Relaxed structures: NiAs2

Films of NiAs2 with (100) faces were cut to different thicknesses. Each has the bulk's composition, and bare surfaces. The in-plane lattice was held at the bulk's, and all atoms relaxed.

The (100) surface of NiAs2 (Pnnm), 7.1 Å film, relaxed in PBEsol (VASP):
9
Lattice="5.7535 0 0 0 3.5265 0 0 0 19.6795" pbc="T T F"
As 0.914 1.763 6.537
Ni 2.874 1.763 7.678
As 5.085 1.763 8.387
As 2.082 0 8.823
Ni 0 0 9.84
As 3.672 0 10.857
As 0.669 1.763 11.293
Ni 2.879 1.763 12.002
As 4.84 1.763 13.142

The (100) surface of NiAs2 (Pnnm), 9.5 Å film, relaxed in PBEsol (VASP):
12
Lattice="5.7535 0 0 0 3.5265 0 0 0 22.0435" pbc="T T F"
As 0.852 1.763 6.593
Ni 2.839 1.763 7.677
As 5.019 1.763 8.44
As 2.066 0 8.821
Ni 5.747 0 9.893
As 3.615 0 10.797
As 0.738 1.763 11.246
Ni 2.87 1.763 12.15
As 4.942 1.763 13.223
As 2.142 0 13.604
Ni 5.716 0 14.366
As 3.729 0 15.45

The (100) surface of NiAs2 (Pnnm), 11.8 Å film, relaxed in PBEsol (VASP):
15
Lattice="5.7535 0 0 0 3.5265 0 0 0 24.4075" pbc="T T F"
As 0.925 1.763 6.591
Ni 2.893 1.763 7.702
As 5.078 1.763 8.422
As 2.103 0 8.838
Ni 0.03 0 9.888
As 3.663 0 10.831
As 0.753 1.763 11.242
Ni 2.877 1.763 12.204
As 5 1.763 13.165
As 2.091 0 13.576
Ni 5.724 0 14.519
As 3.65 0 15.57
As 0.676 1.763 15.986
Ni 2.86 1.763 16.706
As 4.828 1.763 17.817
